Relaxed structures: HfIn2

Films of HfIn2 with (010) faces were cut to different thicknesses. Each has the bulk's composition, and bare surfaces. The in-plane lattice was held at the bulk's, and all atoms relaxed.

HfIn2 (Cmmm), relaxed in PBEsol:
{"group": "Cmmm", "cell": {"a": 4.275, "b": 13.459, "c": 4.431}, "sites": [["Hf", "4i", 0, 0.3426, 0], ["In", "2a", 0, 0, 0], ["In", "2c", 0, 0.5, 0.5], ["In", "4j", 0, 0.1751, 0.5]]}

The (010) surface of HfIn2 (Cmmm), 6.7 Å film, relaxed in r2SCAN:
6
Lattice="4.4706 0 0 0 4.3089 0 0 0 17.7133" pbc="T T F"
In 2.235 2.154 6.32
Hf 0 0 6.813
In 2.235 0 8.857
In 0 2.154 8.857
Hf 0 0 10.9
In 2.235 2.154 11.393

The (010) surface of HfIn2 (Cmmm), 6.7 Å film, relaxed in PBEsol:
6
Lattice="4.4309 0 0 0 4.2753 0 0 0 17.7133" pbc="T T F"
In 2.215 2.138 6.341
Hf 0 0 6.826
In 2.215 0 8.857
In 0 2.138 8.857
Hf 0 0 10.887
In 2.215 2.138 11.372

The (010) surface of HfIn2 (Cmmm), 13.5 Å film, relaxed in r2SCAN:
12
Lattice="4.4706 0 0 0 4.3089 0 0 0 24.4431" pbc="T T F"
In 2.235 2.154 6.273
Hf 0 0 6.81
In 2.235 0 8.828
In 0 2.154 8.835
Hf 0 0 11.007
In 2.235 2.154 11.187
In 2.235 0 13.256
Hf 0 2.154 13.436
In 0 0 15.608
In 2.235 2.154 15.615
Hf 0 2.154 17.633
In 2.235 0 18.17

The (010) surface of HfIn2 (Cmmm), 13.5 Å film, relaxed in PBEsol:
12
Lattice="4.4309 0 0 0 4.2753 0 0 0 24.4431" pbc="T T F"
In 2.215 2.138 6.321
Hf 0 0 6.849
In 2.215 0 8.853
In 0 2.138 8.857
Hf 0 0 11.019
In 2.215 2.138 11.189
In 2.215 0 13.254
Hf 0 2.138 13.424
In 0 0 15.586
In 2.215 2.138 15.59
Hf 0 2.138 17.594
In 2.215 0 18.122

The (010) surface of HfIn2 (Cmmm), 20.2 Å film, relaxed in r2SCAN:
18
Lattice="4.4706 0 0 0 4.3089 0 0 0 31.1729" pbc="T T F"
In 2.235 2.154 6.262
Hf 0 0 6.804
In 2.235 0 8.814
In 0 2.154 8.823
Hf 0 0 10.99
In 2.235 2.154 11.171
In 2.235 0 13.217
Hf 0 2.154 13.455
In 0 0 15.586
In 2.235 2.154 15.586
Hf 0 2.154 17.718
In 2.235 0 17.956
In 2.235 2.154 20.002
Hf 0 0 20.183
In 0 2.154 22.35
In 2.235 0 22.359
Hf 0 0 24.369
In 2.235 2.154 24.911

The (010) surface of HfIn2 (Cmmm), 20.2 Å film, relaxed in PBEsol:
18
Lattice="4.4309 0 0 0 4.2753 0 0 0 31.1729" pbc="T T F"
In 2.215 2.138 6.329
Hf 0 0 6.862
In 2.215 0 8.86
In 0 2.138 8.867
Hf 0 0 11.024
In 2.215 2.138 11.196
In 2.215 0 13.237
Hf 0 2.138 13.465
In 0 0 15.586
In 2.215 2.138 15.586
Hf 0 2.138 17.708
In 2.215 0 17.935
In 2.215 2.138 19.976
Hf 0 0 20.149
In 2.215 0 22.313
In 0 2.138 22.306
Hf 0 0 24.311
In 2.215 2.138 24.844
